Crystal record: ScPtAl (P-62m)

ScPtAl was derived from ScPtGa (P-62m) by replacing Ga by Al.

Method
The geometry is from r2SCAN (our DFT code, 500 eV cutoff) under symmetry constraints. Values from the hybrid HSE06 (our DFT code), PBEsol (our DFT code) and the hybrid HISS+SOC (our DFT code) follow a separate relaxation.

Computing times, on virtual CPUs of a shared AMD EPYC server
Method | k-points | One run
r2SCAN (our DFT code) | 6×6×10 | 58 s on 1 CPU
r2SCAN (VASP) | 6×6×10 | not given
PBEsol (our DFT code) | 6×6×10 | 44 s on 1 CPU
r2SCAN+SOC (our DFT code) | 6×6×10 | 1.7 min on 8 CPUs
HSE06 (our DFT code) | 6×6×10 | 86 s on 8 CPUs
HISS+SOC (our DFT code) | 6×6×10 | 4.8 min on 16 CPUs
One run is the wall time to compute the 9-atom cell from scratch, at fixed geometry with those k-points, plus any analysis of its bands, orbitals and charges, which differs between methods.

HSE06 tends to make a metal's bands too wide and its moments too large, so a GGA is often nearer to measurement. HISS+SOC tends to make a metal's bands too wide and its moments too large, so a GGA is often nearer to measurement. HISS is a doubly range-separated hybrid on PBE, with exact exchange only at middle range. The density of states is a broadened average over interpolated bands, and can be 20% or more from the value at the Fermi level itself.

Structure
The crystal is hexagonal (P-62m). Its primitive cell in fractional coordinates:
a, b, c = 7.171, 7.171, 3.527 Å; α, β, γ = 90°, 90°, 120°
Sc 0 0.5946 0
Sc 0.5946 0 0
Sc 0.4054 0.4054 0
Al 0 0.261 0.5
Al 0.261 0 0.5
Al 0.739 0.739 0.5
Pt 0 0 0
Pt 0.6667 0.3333 0.5
Pt 0.3333 0.6667 0.5

Properties
Method | Formation energy (eV/atom) | Volume per atom (Å³) | Bulk modulus (GPa) | Density of states at E_F (states/eV per atom)
r2SCAN | −1.209 | 17.45 | n/a | 0.66
HSE06 | −1.272 | 17.44 | n/a | 0.55
PBEsol | −1.119 | 17.16 | 132 | 0.69
HISS+SOC | n/a | 17.29 | n/a | 0.48

It has no band gap in r2SCAN. It has none in HSE06 or HISS+SOC either.

Experiment
A sample of this composition has been made, with a cell that fits Pnma (Radzieowski et al., 2016).

Stability
At 0 K, PBEsol finds an imaginary vibration in a supercell of 144 atoms, which may only come from too few k-points.